Relaxed structures: NiCrO4

Biaxial strain was applied to NiCrO4 in the (001) plane. Positive strain is tensile. The atoms and the rest of the lattice relaxed, so that the only stress is the imposed one.

NiCrO4 (Cmcm), spin-polarized, relaxed in LDA (VASP):
{"group": "Cmcm", "cell": {"a": 5.384, "b": 7.864, "c": 5.933}, "sites": [["Cr", "4c", 0, 0.3586, 0.75], ["Ni", "4a", 0, 0, 0], ["O", "8f", 0, 0.2369, 0.5282], ["O", "8g", 0.2379, 0.0202, 0.25]]}

NiCrO4 (Cmcm), -0.8% biaxial strain in the (001) plane, spin-polarized, relaxed in LDA (VASP):
{"group": "Cmcm", "cell": {"a": 5.341, "b": 7.801, "c": 5.977}, "sites": [["Cr", "4c", 0, 0.3592, 0.25], ["Ni", "4a", 0, 0, 0], ["O", "8f", 0, 0.2379, 0.0285], ["O", "8g", 0.2367, 0.0186, 0.75]]}

NiCrO4 (Cmcm), +0.8% biaxial strain in the (001) plane, spin-polarized, relaxed in LDA (VASP):
{"group": "Cmcm", "cell": {"a": 5.427, "b": 7.927, "c": 5.891}, "sites": [["Cr", "4c", 0, 0.358, 0.75], ["Ni", "4a", 0, 0, 0], ["O", "8f", 0, 0.236, 0.528], ["O", "8g", 0.239, 0.0219, 0.25]]}

NiCrO4 (Cmcm), +1.6% biaxial strain in the (001) plane, spin-polarized, relaxed in LDA (VASP):
{"group": "Cmcm", "cell": {"a": 5.47, "b": 7.99, "c": 5.848}, "sites": [["Cr", "4c", 0, 0.3573, 0.25], ["Ni", "4a", 0, 0, 0], ["O", "8f", 0, 0.235, 0.0276], ["O", "8g", 0.2402, 0.0235, 0.75]]}

NiCrO4 (Cmcm), +1.6% biaxial strain in the (001) plane, other dimensions held, spin-polarized, relaxed in LDA (VASP):
{"group": "Cmcm", "cell": {"a": 5.47, "b": 7.99, "c": 5.933}, "sites": [["Cr", "4c", 0, 0.3567, 0.25], ["Ni", "4a", 0, 0, 0], ["O", "8f", 0, 0.2344, 0.0307], ["O", "8g", 0.2392, 0.0249, 0.75]]}
